Monoclinic ScIn3AlGaN6 from first principles

ScIn3AlGaN6 was modelled from ScIn3Al2N6 (Cm; itself made from AlN by substitution) by replacing 50% of the Al by Ga in an ordered pattern.

How was it computed?
Structure relaxed by PBEsol in the program VASP. Also run on that structure: the hybrid HSE03 (VASP). Relaxed separately: the machine-learned potential PET-OMAD-S.

Computing times, on virtual CPUs of a shared server
Method | k-points | One run
PBEsol (VASP) | 8×8×4 | not given
SCAN (GPAW) | 8×8×4 | 54 min on 8 CPUs
HSE03 (VASP) | 5×5×2 | not given
PET-OMAD-S | n/a | under 1 s on 1 CPU
One run is the wall time to compute the 12-atom cell from scratch, at fixed geometry with those k-points, plus any analysis of its bands, orbitals and charges, which differs between methods.

Where are the atoms?
The crystal is monoclinic (Cm). Its primitive cell in POSCAR format:
ScIn3AlGaN6
1.0
0 -3.3853 0
6.2206 1.6926 0.0005
-1.9902 0 7.7944
N Ga Al Sc In
6 1 1 1 3
Direct
0.8417 0.6833 0.8222
0.248 0.4961 0.0919
0.5057 0.0113 0.1639
0.9037 0.8074 0.4028
0.1764 0.3527 0.4882
0.5824 0.1647 0.7734
0.7261 0.4521 0.9479
0.3866 0.7731 0.2712
0.0536 0.1072 0.6136
0.4449 0.8899 0.895
0.1114 0.2227 0.2189
0.7797 0.5594 0.5509

Sc has 4 N at 2.03 to 2.19 Å; Al has 4 N at 1.89 to 1.98 Å; In has 4 N at 2.11 to 2.19 Å.

What does the calculation predict?
Property | Method and value
Band gap (eV) | PBEsol gives 0.97, HSE03 gives 1.87
Formation energy (eV/atom) | PBEsol gives −0.594, PET-OMAD-S gives −0.588
Volume per atom (Å³) | PBEsol gives 13.68, PET-OMAD-S gives 13.68
Bulk modulus (GPa) | PET-OMAD-S gives 148
Harmonic-mean electron mass (m_e) | PBEsol gives 0.155
Harmonic-mean hole mass (m_e) | PBEsol gives 0.44

In PBEsol the gap is direct; the valence edge is mainly N p; the conduction edge is mainly N s and In s.

What is known of its stability?
At 0 K, PET-OMAD-S finds no imaginary vibration in a supercell of 24 atoms.